Relaxed structures from a DFT study of interstitial As in GaP (F-43m)

They can include metastable forms and reference structures, such as a clean host or a free molecule. Learned potentials proposed many of the starting structures, and made any amorphous part.

A periodic cell (AsGa64P64, atomic moments summing to 0.5 μB), relaxed in r2SCAN:
129
Lattice="-10.904 0 10.904 0 10.904 10.904 -10.904 10.904 0" pbc="T T T"
Ga -2.726 2.72 0.015
As -10.378 11.843 2.194
Ga -5.452 2.729 2.732
Ga -8.177 5.449 2.728
Ga -2.759 5.485 2.741
Ga -5.417 8.131 2.735
Ga -13.626 10.914 2.736
Ga -8.052 10.769 2.789
Ga -0.209 3.011 2.937
P -4.101 4.098 4.101
P -6.813 6.805 4.096
P -9.526 9.488 4.134
P -12.376 12.308 4.198
Ga -10.915 10.915 5.448
Ga -8.176 2.729 5.453
Ga -2.798 2.748 5.524
Ga -5.46 5.456 5.456
Ga -0.014 5.485 5.486
Ga -8.18 8.138 5.482
Ga -2.732 8.187 5.459
Ga -5.455 10.898 5.453
Ga -8.192 13.624 5.453
P -6.814 4.091 6.815
P -9.552 6.8 6.826
P -4.092 6.818 6.818
P -12.266 9.538 6.813
P -6.821 9.537 6.817
P -15.003 12.251 6.825
P -9.549 12.267 6.816
P -12.278 15.002 6.828
Ga -5.41 2.731 8.137
Ga -10.912 19.035 8.145
Ga -10.894 2.723 8.178
Ga -13.629 5.449 8.179
Ga -8.177 5.463 8.169
Ga -2.731 5.456 8.186
Ga -10.905 8.181 8.177
Ga -5.453 8.183 8.179
Ga -19.071 10.908 8.178
Ga -13.624 10.899 8.181
Ga -8.18 10.906 8.176
Ga -2.727 10.898 8.181
Ga -10.91 13.634 8.178
Ga -5.452 13.624 8.179
Ga -8.174 16.344 8.178
P -9.558 4.131 9.522
P -12.269 6.821 9.538
P -6.816 6.818 9.542
P -14.99 9.537 9.538
P -9.543 9.544 9.54
P -4.091 9.536 9.547
P -17.643 12.286 9.466
P -12.268 12.267 9.54
P -6.817 12.265 9.544
P -14.993 14.995 9.54
P -9.542 14.989 9.541
P -12.275 17.708 9.539
Ga -8.034 2.9 10.766
Ga -0.066 10.766 10.782
Ga -10.905 5.48 10.91
Ga -5.444 5.463 10.904
Ga -13.629 8.182 10.902
Ga -8.175 8.187 10.901
Ga -16.354 10.908 10.893
Ga -10.905 10.908 10.904
Ga -5.45 10.905 10.906
Ga -13.631 13.633 10.902
Ga -8.18 13.629 10.906
Ga -5.451 16.343 10.9
Ga -10.906 16.354 10.903
Ga -13.663 19.038 10.906
Ga -8.175 19.061 10.901
P -19.686 11.812 11.512
P -12.324 4.165 12.254
P -14.987 6.806 12.255
P -9.543 6.834 12.27
P -17.645 9.458 12.263
P -12.27 9.545 12.266
P -6.814 9.543 12.27
P -14.994 12.266 12.262
P -9.541 12.265 12.269
P -4.089 12.267 12.275
P -17.698 15.038 12.287
P -12.266 14.989 12.267
P -6.814 14.989 12.268
P -15.005 17.702 12.279
P -9.541 17.709 12.268
P -12.316 20.388 12.252
Ga -8.183 5.483 13.633
Ga -10.91 8.189 13.636
Ga -5.451 8.181 13.632
Ga -13.633 10.907 13.63
Ga -8.178 10.907 13.632
Ga -16.354 13.627 13.621
Ga -10.904 13.629 13.631
Ga -13.629 16.346 13.634
Ga -10.904 19.073 13.629
P -12.273 6.827 15
P -14.993 9.539 14.992
P -9.541 9.544 14.997
P -17.72 12.275 14.99
P -12.268 12.265 14.994
P -6.814 12.267 14.995
P -14.997 14.985 14.994
P -9.541 14.989 14.993
P -17.715 17.726 14.997
P -12.268 17.712 14.995
P -14.99 20.442 14.992
P -20.43 15.07 15.051
Ga -8.176 8.182 16.356
Ga -10.904 10.907 16.36
Ga -5.455 10.899 16.35
Ga -13.631 13.626 16.358
Ga -10.908 16.347 16.355
Ga -16.356 16.352 16.355
Ga -13.629 19.079 16.355
P -12.265 9.539 17.72
P -14.993 12.26 17.72
P -9.535 12.265 17.721
P -17.718 14.983 17.714
P -12.268 14.985 17.724
P -20.433 17.71 17.715
P -14.992 17.713 17.718
P -17.716 20.441 17.717
Ga -16.354 19.079 19.08
P -12.263 12.274 20.447
P -14.986 14.983 20.444
P -17.712 17.706 20.439
P -20.442 20.365 20.375

A periodic cell (AsGa64P64, charge +2, atomic moments summing to 0.5 μB), relaxed in r2SCAN:
129
Lattice="-10.904 0 10.904 0 10.904 10.904 -10.904 10.904 0" pbc="T T T"
Ga -8.177 5.448 2.728
Ga -2.757 5.468 2.732
Ga -5.44 8.164 2.735
Ga -0.221 2.725 2.772
Ga -8.111 10.803 2.794
P -4.095 4.088 4.09
P -6.815 6.812 4.089
P -9.544 9.512 4.112
P -12.316 12.222 4.153
Ga -5.456 0.011 5.449
Ga -2.754 2.737 5.471
Ga -5.454 5.454 5.45
Ga -0.087 5.546 5.519
Ga -13.624 8.176 5.455
Ga -8.17 8.164 5.465
Ga -2.736 8.19 5.459
Ga -10.888 10.881 5.476
Ga -5.438 10.889 5.466
Ga -8.133 13.587 5.545
P -6.814 4.088 6.809
P -9.549 6.818 6.813
P -4.09 6.814 6.814
P -12.267 9.533 6.825
P -6.817 9.542 6.818
P -14.989 12.259 6.82
P -9.549 12.252 6.841
P -12.268 14.987 6.823
Ga -8.172 5.467 8.147
Ga -5.433 2.737 8.151
Ga -13.622 5.451 8.186
Ga -2.726 5.463 8.179
Ga -16.354 8.176 8.184
Ga -10.903 8.175 8.185
Ga -5.446 8.189 8.168
Ga -0.009 8.17 8.172
Ga -13.625 10.902 8.183
Ga -8.169 10.899 8.192
Ga -2.745 10.898 8.16
Ga -10.9 13.633 8.194
Ga -5.441 13.62 8.196
Ga -8.175 16.355 8.197
P -9.553 4.115 9.502
P -6.832 6.837 9.523
P -14.984 9.533 9.541
P -9.548 9.55 9.539
P -4.089 9.542 9.544
P -17.656 12.222 9.492
P -12.269 12.269 9.54
P -6.814 12.267 9.547
P -14.985 14.987 9.541
P -9.538 14.994 9.546
P -12.262 17.715 9.546
P -12.258 6.809 9.551
Ga -8.132 2.724 10.685
Ga -5.386 5.546 10.819
Ga -0.14 10.795 10.764
Ga -10.899 5.444 10.909
Ga -13.623 8.175 10.906
Ga -8.169 8.217 10.889
Ga -2.733 8.171 10.896
Ga -16.333 10.88 10.92
Ga -10.902 10.915 10.906
Ga -5.45 10.908 10.904
Ga -13.614 13.633 10.909
Ga -8.177 13.629 10.908
Ga -2.751 13.628 10.9
Ga -10.9 16.354 10.908
Ga -5.459 16.354 10.908
Ga -8.181 19.072 10.912
P -9.57 6.867 12.239
As -20.472 12.176 12.242
P -12.306 4.116 12.255
P -14.996 6.819 12.259
P -17.698 9.512 12.264
P -12.27 9.55 12.26
P -6.812 9.552 12.27
P -14.969 12.253 12.259
P -9.54 12.27 12.268
P -4.092 12.269 12.271
P -17.646 14.987 12.273
P -12.262 14.994 12.27
P -6.817 14.992 12.267
P -14.988 17.722 12.284
P -9.539 17.715 12.27
P -12.286 20.427 12.277
P -19.419 14.081 13.295
Ga -10.919 8.218 13.639
Ga -5.43 8.216 13.623
Ga -13.617 10.899 13.639
Ga -8.179 10.914 13.629
Ga -2.746 10.9 13.625
Ga -10.9 13.63 13.631
Ga -5.459 13.633 13.63
Ga -13.612 16.355 13.632
Ga -10.897 19.072 13.627
Ga -8.157 5.715 13.651
Ga -16.263 13.588 13.675
P -12.286 6.837 14.977
P -14.99 9.541 14.991
P -9.539 9.552 14.996
P -17.698 12.255 15.013
P -12.261 12.267 14.994
P -6.816 12.27 14.992
P -14.964 15.002 15.012
P -9.541 14.992 14.991
P -12.264 17.724 14.994
P -14.985 20.451 15.006
P -20.441 14.986 15.067
P -17.655 17.78 15.057
Ga -8.179 13.633 16.349
Ga -10.9 16.354 16.35
Ga -8.186 8.216 16.378
Ga -10.905 10.909 16.358
Ga -13.613 13.62 16.367
Ga -16.328 16.341 16.385
P -12.265 9.543 17.719
P -14.995 12.271 17.717
P -9.537 12.269 17.716
P -17.7 15.002 17.748
P -12.266 15 17.717
P -20.428 17.721 17.725
P -14.981 17.723 17.732
P -17.707 20.451 17.727
Ga -8.184 10.9 19.062
Ga -10.909 13.627 19.057
P -12.301 12.288 20.411
P -14.995 15.001 20.447
P -17.718 17.725 20.449
P -20.435 20.427 20.426

A periodic cell (AsGa64P64, charge -2, atomic moments summing to 0.5 μB), relaxed in r2SCAN:
129
Lattice="-10.904 0 10.904 0 10.904 10.904 -10.904 10.904 0" pbc="T T T"
P -4.079 4.083 4.079
P -6.815 6.806 4.07
P -9.554 9.523 4.055
P -12.259 12.243 4.058
Ga -8.143 2.741 5.422
Ga -10.892 5.465 5.431
Ga -5.437 5.467 5.437
Ga -8.174 8.187 5.426
Ga -10.899 10.888 5.43
Ga -13.626 13.594 5.427
Ga -8.17 13.618 5.446
Ga -10.88 16.308 5.444
P -6.801 4.107 6.802
P -9.534 6.83 6.803
P -4.071 6.806 6.815
P -12.271 9.541 6.809
P -6.809 9.531 6.808
P -14.997 12.246 6.789
P -9.537 12.247 6.802
P -12.267 14.948 6.789
Ga -5.422 2.741 8.144
Ga -10.961 2.857 8.106
Ga -8.169 5.473 8.169
Ga -10.906 8.186 8.172
Ga -5.427 8.187 8.174
Ga -13.647 10.897 8.175
Ga -8.17 10.898 8.17
Ga -10.897 13.613 8.173
Ga -5.446 13.618 8.17
Ga -13.624 16.3 8.164
Ga -10.914 19.118 8.284
Ga -8.549 0.519 8.548
P -9.534 4.125 9.534
P -12.275 6.828 9.536
P -6.802 6.83 9.535
P -15.02 9.526 9.521
P -9.537 9.541 9.538
P -6.802 12.247 9.538
P -12.269 12.252 9.536
P -14.99 14.976 9.534
P -9.537 14.968 9.537
P -12.305 17.632 9.526
P -4.056 9.523 9.554
P -17.658 12.405 9.599
Ga -10.434 0.485 10.432
P -10.599 20.081 10.593
Ga -13.623 2.733 10.909
Ga -10.9 5.476 10.901
Ga -5.432 5.464 10.894
Ga -13.647 8.19 10.899
Ga -8.172 8.186 10.906
Ga -16.381 10.888 10.884
Ga -10.905 10.901 10.906
Ga -5.431 10.888 10.9
Ga -13.636 13.609 10.905
Ga -8.174 13.613 10.898
Ga -10.907 16.326 10.907
Ga -5.441 16.307 10.881
Ga -13.624 19.017 10.931
Ga -8.285 19.116 10.906
Ga -8.105 2.858 10.961
P -17.749 9.537 12.239
P -12.237 20.36 12.236
P -12.263 4.107 12.263
P -15.002 6.806 12.253
P -9.535 6.828 12.276
P -12.265 9.534 12.266
P -6.809 9.54 12.272
P -15.004 12.243 12.262
P -4.057 12.243 12.26
P -9.535 12.252 12.271
P -20.368 12.385 12.284
P -6.789 14.947 12.267
P -12.275 14.962 12.275
P -17.664 15.067 12.315
P -9.525 17.631 12.304
P -15.003 17.696 12.277
Ga -10.908 2.733 13.623
Ga -13.627 5.47 13.628
Ga -16.374 8.182 13.603
Ga -10.898 8.19 13.648
Ga -19.094 10.896 13.601
Ga -13.63 10.894 13.63
Ga -8.174 10.896 13.648
Ga -16.354 13.611 13.634
Ga -10.906 13.609 13.636
Ga -5.427 13.593 13.626
Ga -13.634 16.337 13.634
Ga -8.163 16.3 13.623
Ga -10.93 19.017 13.623
Ga -16.351 19.073 13.638
Ga -13.581 21.734 13.583
Ga -19.073 16.379 13.655
P -12.253 6.806 15.003
P -14.991 9.524 14.988
P -9.521 9.526 15.021
P -17.725 12.244 14.986
P -12.263 12.243 15.004
P -6.789 12.246 14.998
P -20.436 14.97 14.974
P -14.996 14.971 14.997
P -9.534 14.976 14.99
P -17.718 17.723 15.007
P -12.277 17.696 15.003
P -14.961 20.442 14.961
Ga -16.35 10.895 16.348
Ga -16.34 21.727 16.343
Ga -13.608 8.181 16.37
Ga -10.885 10.888 16.38
Ga -13.634 13.612 16.353
Ga -16.357 16.348 16.357
Ga -19.062 19.057 16.41
Ga -13.637 19.074 16.351
P -12.244 9.537 17.746
P -14.987 12.245 17.723
P -9.601 12.404 17.657
P -17.715 14.976 17.716
P -12.313 15.066 17.663
P -20.489 17.661 17.707
P -15.005 17.723 17.717
P -17.722 20.463 17.723
Ga -13.604 10.897 19.092
Ga -19.078 16.353 19.079
Ga -13.653 16.379 19.072
Ga -16.407 19.056 19.062
As -19.514 20.007 19.507
P -12.287 12.384 20.368
P -14.972 14.969 20.435
P -17.702 17.659 20.491

A periodic cell (AsGa27P27, charge +1), relaxed in r2SCAN:
55
Lattice="-8.178 0 8.178 0 8.178 8.178 -8.178 8.178 0" pbc="T T T"
As -7.102 7.404 0.537
Ga -0.063 2.678 2.693
Ga -5.477 2.793 2.716
Ga -8.169 5.531 2.657
P -4.079 4.123 4.08
P -6.808 6.856 4.056
P -9.582 9.534 4.093
Ga -5.368 0.118 5.407
Ga -8.141 2.774 5.427
Ga -2.693 2.796 5.449
Ga -10.88 5.463 5.422
Ga -5.474 5.475 5.417
Ga -8.184 8.185 5.436
Ga -2.786 8.172 5.41
Ga -5.476 10.898 5.421
P -6.809 4.109 6.805
P -9.532 6.816 6.795
P -4.135 6.834 6.8
P -12.198 9.579 6.806
P -6.838 9.559 6.792
P -9.533 12.334 6.845
Ga -5.427 2.736 8.11
Ga -13.423 5.351 8.146
Ga -2.881 5.391 8.16
Ga -8.181 5.462 8.165
Ga -10.851 8.197 8.17
Ga -5.489 8.207 8.168
Ga -8.168 10.93 8.168
Ga -2.783 10.946 8.189
Ga -0.997 8.177 8.254
P -9.541 4.081 9.518
P -12.166 6.81 9.537
P -6.832 6.83 9.53
P -9.513 9.57 9.539
P -4.147 9.583 9.538
P -6.797 12.315 9.488
P -14.856 9.565 9.552
P -12.335 12.221 9.557
P -9.976 14.881 9.775
Ga -5.506 5.446 10.889
Ga -10.844 5.459 10.924
Ga -13.51 8.188 10.944
Ga -8.167 8.204 10.904
Ga -10.878 10.931 10.891
Ga -2.945 8.247 11.039
P -15.033 12.23 12.233
P -9.511 12.298 12.234
P -9.515 6.849 12.291
P -12.24 9.584 12.259
P -6.808 9.579 12.258
P -12.353 14.963 12.31
Ga -8.155 5.479 13.634
P -14.657 14.886 14.821
P -9.687 9.668 14.887
P -12.211 12.207 14.911

A periodic cell (AsGa27P27, charge +1), relaxed in r2SCAN:
55
Lattice="-8.178 0 8.178 0 8.178 8.178 -8.178 8.178 0" pbc="T T T"
Ga -0.074 0.063 0.051
Ga -5.433 5.419 0.054
Ga -2.683 0.064 2.657
Ga -5.433 2.742 2.727
Ga -0.056 2.7 2.676
Ga -2.738 5.436 2.733
Ga -8.166 5.453 2.741
Ga -5.452 8.168 2.738
P -4.078 4.074 4.111
P -6.806 6.806 4.102
P -9.536 9.536 4.097
Ga -5.406 0.273 5.514
Ga -8.182 2.745 5.475
Ga -10.851 5.42 5.475
Ga -5.444 5.445 5.461
Ga -0.235 5.387 5.528
Ga -8.171 8.17 5.455
Ga -2.742 8.169 5.471
Ga -5.429 10.849 5.482
Ga -10.896 10.898 5.457
P -6.794 4.075 6.828
P -9.522 6.808 6.824
P -4.078 6.793 6.831
P -6.813 9.514 6.829
P -12.174 9.564 6.912
P -9.568 12.171 6.915
Ga -8.177 5.435 8.167
Ga -10.845 8.133 8.243
Ga -5.438 8.171 8.165
Ga -8.139 10.841 8.247
Ga -13.629 10.898 8.191
Ga -10.894 13.626 8.191
P -9.561 4.096 9.525
P -6.799 6.795 9.497
P -4.099 9.555 9.521
P -12.168 12.17 9.519
P -12.263 6.806 9.565
P -14.988 9.536 9.553
P -9.466 9.462 9.62
P -6.811 12.256 9.57
P -9.534 14.991 9.556
Ga -5.388 5.378 10.666
Ga -8.082 8.081 11.001
Ga -10.84 10.837 10.951
P -12.134 14.961 12.248
P -9.584 6.798 12.287
P -12.259 9.513 12.277
P -6.815 9.604 12.274
P -14.99 12.147 12.279
P -9.515 12.256 12.274
As -14.256 14.304 12.998
P -9.563 9.554 14.988
P -12.281 12.276 14.981
P -15.018 14.964 15.129
Ga -10.933 10.923 16.33

A periodic cell (AsGa27P27, charge +1), relaxed in r2SCAN:
55
Lattice="-8.178 0 8.178 0 8.178 8.178 -8.178 8.178 0" pbc="T T T"
Ga -0.009 0.004 0.014
Ga -2.753 2.746 0.023
Ga -2.746 0.019 2.725
Ga -5.452 2.739 2.723
Ga -0.019 2.74 2.729
Ga -2.746 5.43 2.725
Ga -8.181 5.502 2.714
Ga -5.54 8.159 2.733
P -4.108 4.089 4.092
P -6.857 6.814 4.108
P -9.559 9.557 4.085
Ga -2.74 2.737 5.448
Ga -5.512 5.416 5.434
Ga -8.207 8.201 5.446
Ga -5.454 0.005 5.458
Ga -10.935 5.501 5.467
Ga -5.522 11.007 5.545
Ga -8.133 13.621 5.511
Ga -2.78 8.133 5.667
P -6.868 4.043 6.785
P -9.548 6.818 6.8
P -12.284 9.555 6.806
P -6.841 9.566 6.814
P -9.565 12.288 6.814
P -4.18 6.758 6.854
Ga -8.214 5.423 8.14
Ga -10.929 8.164 8.117
Ga -8.113 11.007 8.13
Ga -5.498 2.702 8.157
Ga -13.603 5.502 8.232
Ga -2.737 5.47 8.182
Ga -5.478 8.201 8.175
P -9.477 9.505 9.373
P -9.554 4.091 9.541
P -6.796 6.76 9.476
P -15.022 9.549 9.548
P -4.113 9.545 9.537
P -12.334 12.299 9.493
P -9.569 15.006 9.54
P -12.255 6.86 9.58
P -6.804 12.306 9.56
Ga -5.466 5.467 10.913
Ga -7.993 8.13 10.878
Ga -10.883 11.234 10.902
As -10.4 8.892 11.444
P -9.533 6.727 12.296
P -6.793 9.55 12.267
P -15.009 12.284 12.264
P -9.507 12.374 12.317
P -12.285 15.004 12.257
P -12.462 9.503 12.355
Ga -8.244 10.849 13.59
P -9.566 9.55 15.043
P -12.27 12.311 15.026
P -14.98 15.013 15.021

A periodic cell (AsGa27P27, charge +3), relaxed in r2SCAN:
55
Lattice="-8.178 0 8.178 0 8.178 8.178 -8.178 8.178 0" pbc="T T T"
Ga -2.74 2.712 0.031
Ga -5.436 2.714 2.73
Ga -2.737 5.282 2.737
Ga -8.193 5.467 2.729
Ga -10.905 8.175 2.737
Ga -5.635 8.19 2.746
Ga -8.202 10.892 2.747
P -4.118 4.066 4.13
P -6.848 6.791 4.126
P -9.549 9.534 4.097
Ga -10.914 5.466 5.449
Ga -8.194 8.188 5.449
Ga -10.895 10.894 5.445
Ga -8.171 2.746 5.475
Ga -5.464 5.456 5.47
Ga -8.108 13.55 5.531
Ga -2.741 8.194 5.642
Ga -5.543 10.986 5.554
P -6.815 4.099 6.83
P -9.52 6.792 6.797
P -6.813 9.515 6.828
P -12.298 9.574 6.795
P -9.568 12.267 6.823
P -4.117 6.791 6.856
Ga -10.9 8.193 8.008
Ga -8.082 10.989 8.096
Ga -5.528 13.543 8.114
Ga -5.466 2.738 8.181
Ga -8.177 5.454 8.182
Ga -5.435 8.19 8.208
Ga -10.897 13.648 8.202
Ga -8.2 16.349 8.204
P -9.522 4.069 9.529
P -12.289 6.79 9.54
P -6.79 6.792 9.526
P -15.027 9.572 9.526
P -9.511 9.553 9.529
P -12.3 12.297 9.522
P -4.084 9.536 9.563
P -6.812 12.263 9.58
P -9.545 14.993 9.557
As -10.906 8.19 10.908
Ga -7.999 8.193 10.911
Ga -10.909 11.089 10.915
Ga -13.619 13.649 10.922
P -14.998 12.264 12.249
P -9.527 6.797 12.294
P -12.296 9.554 12.308
P -6.789 9.576 12.31
P -9.514 12.296 12.306
P -12.265 14.996 12.277
Ga -13.62 16.348 13.626
P -9.516 9.574 15.032
P -12.242 12.263 15.009
P -14.997 15.02 15.006

A periodic cell (AsGa27P27, charge +2, atomic moments summing to 0.5 μB), relaxed in r2SCAN:
55
Lattice="-8.178 0 8.178 0 8.178 8.178 -8.178 8.178 0" pbc="T T T"
Ga -2.743 2.749 0.059
Ga -8.154 8.171 0.065
Ga -5.42 2.748 2.724
Ga -0.005 2.74 2.747
Ga -2.762 5.434 2.702
Ga -8.169 5.474 2.728
Ga -10.9 8.19 2.739
Ga -5.467 8.162 2.72
P -4.086 4.095 4.104
P -6.828 6.831 4.098
P -9.542 9.553 4.096
Ga -5.526 5.403 5.413
Ga -2.72 2.736 5.453
Ga -10.918 5.483 5.476
Ga -13.593 8.178 5.481
Ga -8.188 8.196 5.451
Ga -5.477 10.986 5.542
Ga -8.107 13.642 5.535
Ga -2.87 8.121 5.802
P -6.887 4.034 6.754
P -9.54 6.833 6.814
P -12.257 9.568 6.826
P -6.819 9.551 6.816
P -9.546 12.285 6.822
P -4.218 6.703 6.896
Ga -5.514 2.711 8.129
Ga -8.225 5.406 8.118
Ga -13.612 5.477 8.209
Ga -10.917 8.173 8.166
Ga -5.459 8.212 8.188
Ga -8.106 10.981 8.153
Ga -10.879 13.645 8.194
P -6.755 6.711 9.431
P -12.381 12.341 9.448
P -9.516 9.545 9.5
P -9.533 4.098 9.56
P -12.253 6.838 9.557
P -4.091 9.535 9.557
P -14.986 9.567 9.571
P -6.789 12.294 9.566
P -9.548 14.994 9.561
Ga -7.878 8.136 10.758
Ga -10.996 11.18 10.795
Ga -13.629 13.657 10.946
As -9.979 9.045 11.885
P -9.548 6.76 12.26
P -12.316 9.535 12.302
P -6.75 9.536 12.267
P -14.991 12.286 12.278
P -9.557 12.315 12.271
P -12.26 15.004 12.274
Ga -8.247 10.838 13.582
P -12.247 12.296 15.038
P -14.963 15.028 15.038
P -9.548 9.535 15.094

A periodic cell (AsGa27P27, charge +2, atomic moments summing to 0.6 μB), relaxed in r2SCAN:
55
Lattice="-8.178 0 8.178 0 8.178 8.178 -8.178 8.178 0" pbc="T T T"
Ga -5.454 5.447 0.034
Ga -8.149 8.172 0.032
Ga -5.442 8.157 2.748
Ga -5.498 2.769 2.798
Ga -8.188 5.44 2.762
Ga -2.755 5.452 2.794
Ga -10.867 8.115 2.784
Ga -8.152 10.843 2.797
P -6.814 6.803 4.112
P -9.57 9.537 4.142
P -4.094 4.082 4.155
Ga -8.259 8.121 5.417
Ga -8.181 2.739 5.473
Ga -5.47 5.445 5.48
Ga -13.641 8.175 5.479
Ga -10.924 10.894 5.515
Ga -8.144 13.609 5.508
P -3.871 6.79 6.696
P -12.287 9.527 6.849
P -9.51 12.23 6.843
P -6.837 4.078 6.88
P -9.626 6.772 6.85
P -6.819 9.515 6.866
As -6.639 7.167 7.619
Ga -4.716 8.592 7.886
Ga -10.859 2.735 8.223
Ga -8.412 5.256 8.238
Ga -10.945 8.169 8.221
Ga -13.641 10.883 8.214
Ga -10.835 13.61 8.226
Ga -8.182 10.907 8.271
P -12.28 12.285 9.533
P -12.268 6.785 9.582
P -14.982 9.523 9.588
P -9.576 9.545 9.563
P -6.812 12.271 9.58
P -9.514 14.994 9.572
P -9.607 3.989 9.689
P -3.989 9.628 9.708
P -7.117 6.649 9.757
Ga -10.922 10.933 10.906
Ga -13.617 13.593 10.94
Ga -8.266 8.261 10.995
P -9.485 6.77 12.289
P -12.226 9.513 12.262
P -6.817 9.547 12.305
P -14.982 12.217 12.324
P -9.554 12.258 12.287
P -12.293 14.987 12.287
Ga -10.747 8.219 13.557
Ga -13.521 10.9 13.614
Ga -10.952 13.589 13.628
P -9.503 9.548 15.038
P -14.977 14.984 15.026
P -12.257 12.241 15.056

A periodic cell (AsGa27P27, charge +2, atomic moments summing to 0.6 μB), relaxed in r2SCAN:
55
Lattice="-8.178 0 8.178 0 8.178 8.178 -8.178 8.178 0" pbc="T T T"
Ga -2.755 2.747 0.047
Ga -8.179 8.183 0.02
Ga -7.997 5.675 2.553
Ga -2.728 0.033 2.744
Ga -5.433 2.743 2.716
Ga -0.012 2.726 2.731
Ga -2.746 5.457 2.73
Ga -5.487 8.167 2.722
P -4.094 4.088 4.089
P -6.806 6.836 4.139
P -9.558 9.561 4.097
Ga -8.204 8.218 5.446
Ga -2.737 8.152 5.439
Ga -2.743 2.734 5.458
Ga -5.427 5.451 5.453
Ga -0.011 5.461 5.462
Ga -13.626 8.171 5.471
Ga -5.507 10.922 5.467
Ga -7.959 2.552 5.636
Ga -11.15 5.712 5.716
P -6.799 4.128 6.848
P -9.511 6.841 6.849
P -4.098 6.825 6.826
P -12.275 9.539 6.822
P -6.832 9.537 6.826
P -9.547 12.265 6.806
Ga -2.726 5.445 8.149
Ga -8.204 5.443 8.223
Ga -13.664 5.512 8.197
Ga -10.932 8.161 8.174
Ga -5.467 8.181 8.183
Ga -13.634 10.896 8.187
Ga -8.19 10.917 8.154
P -6.822 6.814 9.549
P -15.002 9.545 9.548
P -9.534 9.477 9.489
P -4.104 9.531 9.548
P -12.291 12.301 9.532
P -6.775 12.271 9.485
P -9.59 15.014 9.525
P -9.559 4.087 9.565
P -12.282 6.825 9.559
Ga -11.093 10.707 10.698
Ga -5.496 5.438 10.926
Ga -8.205 8.142 10.917
P -8.775 11.754 11.514
P -6.769 9.485 12.242
P -12.294 15.008 12.24
P -9.558 6.799 12.274
P -12.33 9.502 12.286
P -15.026 12.265 12.278
As -10.296 11.764 13.04
P -9.58 9.518 15.028
P -15.018 15.013 14.995
P -12.371 12.278 15.085

A periodic cell (AsGa27P27, atomic moments summing to 0.5 μB), relaxed in r2SCAN:
55
Lattice="-8.178 0 8.178 0 8.178 8.178 -8.178 8.178 0" pbc="T T T"
Ga -2.725 2.722 0.005
Ga -5.396 5.369 0.115
Ga -5.439 2.721 2.721
Ga -2.727 5.452 2.729
Ga -5.463 8.188 2.737
Ga -8.18 10.893 2.727
P -4.089 4.089 4.091
P -6.824 6.819 4.087
P -9.55 9.537 4.076
Ga -5.295 0.31 5.309
Ga -2.721 2.721 5.441
Ga -8.187 2.8 5.448
Ga -0.121 5.367 5.406
Ga -5.444 5.474 5.445
Ga -8.187 8.191 5.444
Ga -10.921 5.468 5.455
Ga -2.739 8.186 5.461
Ga -5.464 10.907 5.459
P -6.818 4.133 6.818
P -9.544 6.821 6.809
P -4.087 6.82 6.827
P -6.819 9.532 6.816
P -9.592 12.205 6.817
P -12.229 9.624 6.864
P -7.612 14.552 7.606
Ga -5.449 2.801 8.188
Ga -8.192 5.473 8.194
Ga -10.901 8.179 8.17
Ga -5.447 8.193 8.185
Ga -8.18 10.891 8.178
Ga -10.899 13.635 8.181
Ga -8.272 0.227 8.274
P -9.542 4.087 9.548
P -6.804 6.818 9.547
P -9.549 9.539 9.55
P -12.267 6.838 9.553
P -4.073 9.535 9.551
P -14.953 9.599 9.557
P -6.814 12.209 9.589
P -12.262 12.299 9.561
P -9.555 15.003 9.551
Ga -8.169 8.178 10.899
Ga -10.911 10.913 10.906
Ga -13.64 13.638 10.927
Ga -8.183 13.64 10.897
Ga -10.882 16.336 10.887
P -6.857 9.614 12.237
P -15.028 12.227 12.247
P -12.226 15.022 12.221
P -9.548 6.838 12.269
P -12.271 9.551 12.272
P -9.561 12.295 12.258
As -14.154 14.562 14.156
P -9.559 9.597 14.958
P -12.239 12.227 15.017

A periodic cell (AsGa27P27, charge +2, net moment 1 μB), relaxed in HSE06:
55
Lattice="-8.178 0 8.178 0 8.178 8.178 -8.178 8.178 0" pbc="T T T"
Ga -2.769 5.41 2.707
Ga -0.233 2.687 2.753
Ga -5.411 8.056 2.769
P -4.114 4.048 4.068
P -6.846 6.763 4.081
P -9.595 9.457 4.134
Ga -2.759 2.701 5.422
Ga -5.474 5.41 5.414
Ga -2.773 8.149 5.409
Ga -0.126 5.515 5.493
Ga -8.176 8.119 5.461
Ga -5.438 10.835 5.511
P -6.85 4.069 6.766
P -9.537 6.764 6.823
P -4.14 6.8 6.77
P -12.228 9.46 6.765
P -6.85 9.508 6.813
P -9.562 12.218 6.799
Ga -5.431 2.686 7.952
Ga -0.161 8.046 8.024
Ga -2.691 5.514 8.057
Ga -8.181 5.395 8.176
Ga -10.897 8.122 8.181
Ga -5.465 8.169 8.154
Ga -8.187 10.88 8.174
Ga -2.767 10.861 8.162
Ga -5.478 13.586 8.178
P -9.592 4.071 9.508
P -12.276 6.764 9.512
P -6.863 6.825 9.498
As -15.041 9.424 9.502
P -9.547 9.507 9.511
P -4.114 9.507 9.53
P -12.227 12.221 9.515
P -6.831 12.229 9.529
P -9.569 14.944 9.542
P -13.987 11.313 10.556
Ga -5.454 5.675 10.906
Ga -8.209 8.167 10.895
Ga -2.749 8.162 10.874
Ga -10.85 10.833 10.923
Ga -5.473 10.869 10.886
Ga -8.183 13.583 10.883
P -9.592 6.797 12.221
P -6.832 9.507 12.244
P -12.287 9.513 12.252
P -15.028 12.22 12.313
P -9.547 12.246 12.255
P -12.225 15.002 12.314
Ga -5.488 8.164 13.611
Ga -8.198 10.859 13.594
Ga -10.892 13.578 13.644
P -9.601 9.528 14.939
P -12.283 12.249 14.991
P -14.996 14.947 14.97
